Relaxed structures: CoNi3Si8

In CoNi3Si8, every Co atom was replaced by Ru, Ir or Pt. Each began in the structure of CoNi3Si8, and the atoms and the lattice relaxed within its symmetry.

CoNi3Si8 (P4/mmm), relaxed in PBE (Quantum ESPRESSO):
{"group": "P4/mmm", "cell": {"a": 3.837, "c": 10.752}, "sites": [["Co", "1d", 0.5, 0.5, 0.5], ["Ni", "1c", 0.5, 0.5, 0], ["Ni", "2g", 0, 0, 0.2486], ["Si", "4i", 0, 0.5, 0.1259], ["Si", "4i", 0, 0.5, 0.3782]]}
